Relaxed structures: CoMgIn3

In CoMgIn3, every Co atom was replaced by Fe, Rh or Ir. Each began in the structure of CoMgIn3, and the atoms and the lattice relaxed within its symmetry.

FeMgIn3 (Pm-3m), not the ground state, unstable to distortion according to a learned potential, relaxed in PBEsol (doubtful):
{"group": "Pm-3m", "cell": {"a": 4.914}, "sites": [["Fe", "1a", 0, 0, 0], ["In", "3d", 0, 0, 0.5], ["Mg", "1b", 0.5, 0.5, 0.5]]}

RhMgIn3 (Pm-3m), relaxed in PBEsol:
{"group": "Pm-3m", "cell": {"a": 5.087}, "sites": [["In", "3d", 0, 0, 0.5], ["Mg", "1b", 0.5, 0.5, 0.5], ["Rh", "1a", 0, 0, 0]]}

IrMgIn3 (Pm-3m), relaxed in PBEsol:
{"group": "Pm-3m", "cell": {"a": 5.138}, "sites": [["In", "3d", 0, 0, 0.5], ["Ir", "1a", 0, 0, 0], ["Mg", "1b", 0.5, 0.5, 0.5]]}

IrMgIn3 (Pm-3m), held on the lattice of CoMgIn3, relaxed in r2SCAN:
{"group": "Pm-3m", "cell": {"a": 4.918}, "sites": [["In", "3d", 0, 0, 0.5], ["Ir", "1a", 0, 0, 0], ["Mg", "1b", 0.5, 0.5, 0.5]]}

IrMgIn3 (Pm-3m), held on the lattice of CoMgIn3, relaxed in PBEsol:
{"group": "Pm-3m", "cell": {"a": 4.894}, "sites": [["In", "3d", 0, 0, 0.5], ["Ir", "1a", 0, 0, 0], ["Mg", "1b", 0.5, 0.5, 0.5]]}
